Relaxed structures: B2NP

Hydrostatic pressure was applied to B2NP. The atoms and the lattice relaxed at each pressure.

B2NP (P-6m2), unstable to distortion according to a learned potential, relaxed in vdW-DF (SIESTA):
{"group": "P-6m2", "cell": {"a": 2.961, "c": 7.262}, "sites": [["B", "1b", 0, 0, 0.5], ["B", "1e", "2/3", "1/3", 0], ["N", "1a", 0, 0, 0], ["P", "1d", "1/3", "2/3", 0.5]]}

B2NP (P-6m2), at 1.5 GPa, relaxed in r2SCAN+rVV10 (VASP):
{"group": "P-6m2", "cell": {"a": 2.902, "c": 6.892}, "sites": [["B", "1b", 0, 0, 0.5], ["B", "1e", "2/3", "1/3", 0], ["N", "1a", 0, 0, 0], ["P", "1d", "1/3", "2/3", 0.5]]}

B2NP (P-6m2), at 1.5 GPa, relaxed in rev-vdW-DF2 (VASP):
{"group": "P-6m2", "cell": {"a": 2.913, "c": 6.817}, "sites": [["B", "1b", 0, 0, 0.5], ["B", "1e", "2/3", "1/3", 0], ["N", "1a", 0, 0, 0], ["P", "1d", "1/3", "2/3", 0.5]]}

B2NP (P-6m2), at 1.5 GPa, relaxed in LDA (GPAW):
{"group": "P-6m2", "cell": {"a": 2.887, "c": 6.778}, "sites": [["B", "1b", 0, 0, 0.5], ["B", "1e", "2/3", "1/3", 0], ["N", "1a", 0, 0, 0], ["P", "1d", "1/3", "2/3", 0.5]]}

B2NP (P-6m2), at 1.5 GPa, relaxed in vdW-DF (SIESTA):
{"group": "P-6m2", "cell": {"a": 2.954, "c": 7.063}, "sites": [["B", "1b", 0, 0, 0.5], ["B", "1e", "2/3", "1/3", 0], ["N", "1a", 0, 0, 0], ["P", "1d", "1/3", "2/3", 0.5]]}

B2NP (P-6m2), at 3 GPa, relaxed in r2SCAN+rVV10 (VASP):
{"group": "P-6m2", "cell": {"a": 2.897, "c": 6.687}, "sites": [["B", "1b", 0, 0, 0.5], ["B", "1e", "2/3", "1/3", 0], ["N", "1a", 0, 0, 0], ["P", "1d", "1/3", "2/3", 0.5]]}

B2NP (P-6m2), at 3 GPa, relaxed in rev-vdW-DF2 (VASP):
{"group": "P-6m2", "cell": {"a": 2.908, "c": 6.606}, "sites": [["B", "1b", 0, 0, 0.5], ["B", "1e", "2/3", "1/3", 0], ["N", "1a", 0, 0, 0], ["P", "1d", "1/3", "2/3", 0.5]]}

B2NP (P-6m2), at 3 GPa, relaxed in vdW-DF (SIESTA):
{"group": "P-6m2", "cell": {"a": 2.947, "c": 6.896}, "sites": [["B", "1b", 0, 0, 0.5], ["B", "1e", "2/3", "1/3", 0], ["N", "1a", 0, 0, 0], ["P", "1d", "1/3", "2/3", 0.5]]}

B2NP (P-6m2), at 4.5 GPa, relaxed in r2SCAN+rVV10 (VASP):
{"group": "P-6m2", "cell": {"a": 2.891, "c": 6.528}, "sites": [["B", "1b", 0, 0, 0.5], ["B", "1e", "2/3", "1/3", 0], ["N", "1a", 0, 0, 0], ["P", "1d", "1/3", "2/3", 0.5]]}

B2NP (P-6m2), at 4.5 GPa, relaxed in rev-vdW-DF2 (VASP):
{"group": "P-6m2", "cell": {"a": 2.902, "c": 6.443}, "sites": [["B", "1b", 0, 0, 0.5], ["B", "1e", "2/3", "1/3", 0], ["N", "1a", 0, 0, 0], ["P", "1d", "1/3", "2/3", 0.5]]}

B2NP (P-6m2), at 4.5 GPa, relaxed in LDA (GPAW):
{"group": "P-6m2", "cell": {"a": 2.877, "c": 6.376}, "sites": [["B", "1b", 0, 0, 0.5], ["B", "1e", "2/3", "1/3", 0], ["N", "1a", 0, 0, 0], ["P", "1d", "1/3", "2/3", 0.5]]}

B2NP (P-6m2), at 4.5 GPa, relaxed in vdW-DF (SIESTA):
{"group": "P-6m2", "cell": {"a": 2.94, "c": 6.738}, "sites": [["B", "1b", 0, 0, 0.5], ["B", "1e", "2/3", "1/3", 0], ["N", "1a", 0, 0, 0], ["P", "1d", "1/3", "2/3", 0.5]]}

B2NP (P-6m2), at 6 GPa, relaxed in r2SCAN+rVV10 (VASP):
{"group": "P-6m2", "cell": {"a": 2.886, "c": 6.398}, "sites": [["B", "1b", 0, 0, 0.5], ["B", "1e", "2/3", "1/3", 0], ["N", "1a", 0, 0, 0], ["P", "1d", "1/3", "2/3", 0.5]]}

B2NP (P-6m2), at 6 GPa, relaxed in rev-vdW-DF2 (VASP):
{"group": "P-6m2", "cell": {"a": 2.897, "c": 6.31}, "sites": [["B", "1b", 0, 0, 0.5], ["B", "1e", "2/3", "1/3", 0], ["N", "1a", 0, 0, 0], ["P", "1d", "1/3", "2/3", 0.5]]}

B2NP (P-6m2), at 6 GPa, relaxed in LDA (GPAW):
{"group": "P-6m2", "cell": {"a": 2.873, "c": 6.238}, "sites": [["B", "1b", 0, 0, 0.5], ["B", "1e", "2/3", "1/3", 0], ["N", "1a", 0, 0, 0], ["P", "1d", "1/3", "2/3", 0.5]]}

B2NP (P-6m2), at 6 GPa, relaxed in vdW-DF (SIESTA):
{"group": "P-6m2", "cell": {"a": 2.934, "c": 6.59}, "sites": [["B", "1b", 0, 0, 0.5], ["B", "1e", "2/3", "1/3", 0], ["N", "1a", 0, 0, 0], ["P", "1d", "1/3", "2/3", 0.5]]}
